Relaxed structures: Zr2Ni4GaSb

In Zr2Ni4GaSb, a fraction x of the Ga atoms was replaced by Al. Every composition used one cell of 16 atoms with 2 of these sites, and the atoms and the lattice relaxed.

Zr2Ni4GaSb (C2/m), relaxed in r2SCAN:
{"group": "C2/m", "cell": {"a": 7.159, "b": 4.133, "c": 8.178, "beta": 90.01}, "sites": [["Ga", "2a", 0, 0, 0], ["Ni", "4i", 0.1667, 0.5, 0.9195], ["Ni", "4i", 0.1668, 0.5, 0.6], ["Sb", "2c", 0, 0, 0.5], ["Zr", "4i", 0.1667, 0.5, 0.2407]]}

Zr2Ni4GaSb (C2/m), relaxed in PBEsol:
{"group": "C2/m", "cell": {"a": 7.138, "b": 4.121, "c": 8.084, "beta": 90.0}, "sites": [["Ga", "2a", 0, 0, 0], ["Ni", "4i", 0.1666, 0.5, 0.9186], ["Ni", "4i", 0.1668, 0.5, 0.599], ["Sb", "2c", 0, 0, 0.5], ["Zr", "4i", 0.1667, 0.5, 0.241]]}

Zr2Ni4GaSb (C2/m), relaxed in r2SCAN+rVV10:
{"group": "C2/m", "cell": {"a": 7.14, "b": 4.122, "c": 8.142, "beta": 90.01}, "sites": [["Ga", "2a", 0, 0, 0], ["Ni", "4i", 0.1667, 0.5, 0.9192], ["Ni", "4i", 0.1668, 0.5, 0.5994], ["Sb", "2c", 0, 0, 0.5], ["Zr", "4i", 0.1667, 0.5, 0.2408]]}

Zr2Ni4GaSb (C2/m), relaxed in HSE06:
{"group": "C2/m", "cell": {"a": 7.15, "b": 4.129, "c": 8.148, "beta": 90.03}, "sites": [["Ga", "2a", 0, 0, 0], ["Ni", "4i", 0.1667, 0.5, 0.9201], ["Ni", "4i", 0.1668, 0.5, 0.5991], ["Sb", "2c", 0, 0, 0.5], ["Zr", "4i", 0.1667, 0.5, 0.2413]]}

Zr4Ni8AlGaSb2 (C2/m), relaxed in PBEsol:
{"group": "C2/m", "cell": {"a": 17.675, "b": 4.124, "c": 7.146, "beta": 113.84}, "sites": [["Al", "2a", 0, 0, 0], ["Ga", "2d", 0, 0.5, 0.5], ["Ni", "4i", 0.0404, 0.5, 0.2065], ["Ni", "4i", 0.0404, 0, 0.7077], ["Ni", "4i", 0.2002, 0.5, 0.3673], ["Ni", "4i", 0.2008, 0, 0.8673], ["Sb", "4i", 0.2495, 0, 0.2498], ["Zr", "4i", 0.1206, 0.5, 0.9528], ["Zr", "4i", 0.1208, 0, 0.4552]]}

Zr4Ni8AlGaSb2 (C2/m), relaxed in r2SCAN+rVV10:
{"group": "C2/m", "cell": {"a": 17.786, "b": 4.126, "c": 7.148, "beta": 113.69}, "sites": [["Al", "2a", 0, 0, 0], ["Ga", "2d", 0, 0.5, 0.5], ["Ni", "4i", 0.0401, 0, 0.7076], ["Ni", "4i", 0.0401, 0.5, 0.2062], ["Ni", "4i", 0.2001, 0.5, 0.3673], ["Ni", "4i", 0.2007, 0, 0.8671], ["Sb", "4i", 0.2496, 0, 0.2498], ["Zr", "4i", 0.1204, 0.5, 0.9528], ["Zr", "4i", 0.1206, 0, 0.4549]]}

Zr4Ni8AlGaSb2 (C2/m), relaxed in HSE06:
{"group": "C2/m", "cell": {"a": 17.798, "b": 4.13, "c": 7.153, "beta": 113.67}, "sites": [["Al", "2a", 0, 0, 0], ["Ga", "2d", 0, 0.5, 0.5], ["Ni", "4i", 0.0396, 0.5, 0.2052], ["Ni", "4i", 0.0397, 0, 0.7077], ["Ni", "4i", 0.2002, 0.5, 0.3673], ["Ni", "4i", 0.2008, 0, 0.8673], ["Sb", "4i", 0.2496, 0, 0.2499], ["Zr", "4i", 0.1206, 0.5, 0.953], ["Zr", "4i", 0.1208, 0, 0.4551]]}

Zr2Ni4AlSb (C2/m), relaxed in r2SCAN:
{"group": "C2/m", "cell": {"a": 7.172, "b": 4.14, "c": 8.179, "beta": 90.01}, "sites": [["Al", "2a", 0, 0, 0], ["Ni", "4i", 0.1667, 0.5, 0.9204], ["Ni", "4i", 0.1668, 0.5, 0.5995], ["Sb", "2c", 0, 0, 0.5], ["Zr", "4i", 0.1667, 0.5, 0.2409]]}

Zr2Ni4AlSb (started in C2/m), relaxed in PBEsol:
{"group": "P-3m1", "cell": {"a": 4.129, "c": 8.082}, "sites": [["Al", "1a", 0, 0, 0], ["Ni", "2d", "1/3", "2/3", 0.0803], ["Ni", "2d", "1/3", "2/3", 0.4012], ["Sb", "1b", 0, 0, 0.5], ["Zr", "2d", "1/3", "2/3", 0.7585]]}

Zr2Ni4AlSb (C2/m), relaxed in r2SCAN+rVV10:
{"group": "C2/m", "cell": {"a": 7.155, "b": 4.13, "c": 8.144, "beta": 90.0}, "sites": [["Al", "2a", 0, 0, 0], ["Ni", "4i", 0.1667, 0.5, 0.9201], ["Ni", "4i", 0.1668, 0.5, 0.5988], ["Sb", "2c", 0, 0, 0.5], ["Zr", "4i", 0.1667, 0.5, 0.2412]]}

Zr2Ni4AlSb (C2/m), relaxed in HSE06:
{"group": "C2/m", "cell": {"a": 7.156, "b": 4.131, "c": 8.151, "beta": 90.02}, "sites": [["Al", "2a", 0, 0, 0], ["Ni", "4i", 0.1667, 0.5, 0.9212], ["Ni", "4i", 0.1668, 0.5, 0.5988], ["Sb", "2c", 0, 0, 0.5], ["Zr", "4i", 0.1667, 0.5, 0.2414]]}
